Relaxed structures: HfZrN2

In HfZrN2, one Zr atom in 8 was replaced by Ti, Mo or W. All runs used one cell of 32 atoms, in which the atoms and the lattice relaxed.

Ti substituting for Zr in HfZrN2 (P4/mmm), 1 in 8, relaxed in PBE (VASP):
{"group": "I4/mmm", "cell": {"a": 9.095, "c": 9.096}, "sites": [["Hf", "16n", 0, 0.2486, 0.2484], ["N", "4d", 0, 0.5, 0.25], ["N", "4e", 0, 0, 0.2452], ["N", "8f", 0.25, 0.25, 0.25], ["N", "8i", 0, 0.245, 0], ["N", "8j", 0, 0.2499, 0.5], ["Ti", "2a", 0, 0, 0], ["Zr", "2b", 0, 0, 0.5], ["Zr", "4c", 0, 0.5, 0], ["Zr", "8h", 0.2487, 0.2487, 0]]}

Mo substituting for Zr in HfZrN2 (P4/mmm), 1 in 8, relaxed in PBE (VASP):
{"group": "I4/mmm", "cell": {"a": 9.098, "c": 9.102}, "sites": [["Hf", "16n", 0, 0.2486, 0.2484], ["Mo", "2a", 0, 0, 0], ["N", "4d", 0, 0.5, 0.25], ["N", "4e", 0, 0, 0.2511], ["N", "8f", 0.25, 0.25, 0.25], ["N", "8i", 0, 0.2512, 0], ["N", "8j", 0, 0.25, 0.5], ["Zr", "2b", 0, 0, 0.5], ["Zr", "4c", 0, 0.5, 0], ["Zr", "8h", 0.2489, 0.2489, 0]]}

W substituting for Zr in HfZrN2 (P4/mmm), 1 in 8, relaxed in PBE (VASP):
{"group": "I4/mmm", "cell": {"a": 9.095, "c": 9.099}, "sites": [["Hf", "16n", 0, 0.2489, 0.2487], ["N", "4d", 0, 0.5, 0.25], ["N", "4e", 0, 0, 0.249], ["N", "8f", 0.25, 0.25, 0.25], ["N", "8i", 0, 0.2488, 0], ["N", "8j", 0, 0.25, 0.5], ["W", "2a", 0, 0, 0], ["Zr", "2b", 0, 0, 0.5], ["Zr", "4c", 0, 0.5, 0], ["Zr", "8h", 0.2492, 0.2492, 0]]}
